Cs2HgCl4 (P21)

This crystal was derived from Cs2HgI4 (P21) by replacing I by Cl.

How was it computed?
PBEsol: plane-wave DFT (VASP), gave the structure
HSE06@PBE: hybrid DFT (GPAW), at the PBEsol geometry
r2SCAN: meta-GGA DFT (GPAW), at the PBEsol geometry

Computing times, on virtual CPUs of a shared AMD EPYC server
Method | k-points | One run
PBEsol (VASP) | 3×3×2 | not given
r2SCAN (GPAW) | 3×3×2 | 12 min on 8 CPUs
HSE06@PBE (GPAW) | 2×2×1 | 1.8 min on 4 CPUs
One run is the wall time to compute the 14-atom cell from scratch, at fixed geometry with those k-points, plus any analysis of its bands, orbitals and charges, which differs between methods.

The relaxed crystal lies within 0.1 Å of the higher symmetry P21/m. In a test of crystals so near a higher symmetry, about one in twenty had stopped over 1 meV per atom short of its minimum. Spin-orbit coupling is left out of the properties listed below, though the crystal holds Hg.

Where are the atoms?
The crystal is monoclinic (P21). Its primitive cell in POSCAR format:
Cs2HgCl4
1.0
7.427 0 0.1314
0 7.3608 0
-3.4292 0 9.094
Cl Cs Hg
8 4 2
Direct
0.0164 0.4985 0.7743
0.4237 0.2563 0.1346
0.6167 0.7516 0.4415
0.0124 0.0185 0.7728
0.5763 0.7563 0.8654
0.9836 0.9985 0.2257
0.3833 0.2516 0.5585
0.9876 0.5185 0.2272
0.7129 0.2591 0.9221
0.2038 0.7607 0.5444
0.2871 0.7591 0.0779
0.7962 0.2607 0.4556
0.2178 0.2572 0.2879
0.7822 0.7572 0.7121

Hg has 4 Cl at 2.47 to 2.51 Å.

What does the calculation predict?
Band gap (eV): PBEsol gives 2.93, HSE06@PBE gives 4.36, r2SCAN gives 3.52
Formation energy (eV/atom): PBEsol gives −1.473
Volume per atom (Å³): PBEsol gives 35.75
Harmonic-mean electron mass (m_e): PBEsol gives 0.637

In PBEsol the gap is direct; the valence edge is mainly Cl p; the conduction edge is mainly Hg s and Cl p. Local-orbital LDA in the program CP2K disagrees on the volume per atom, giving 31.59 Å³. The machine-learned potential SevenNet-l3i5 has no result, as it relaxes the parent to another structure.

What has been measured?
A sample of this composition has been made, with a cell that fits Pnma (Koga et al., 2014).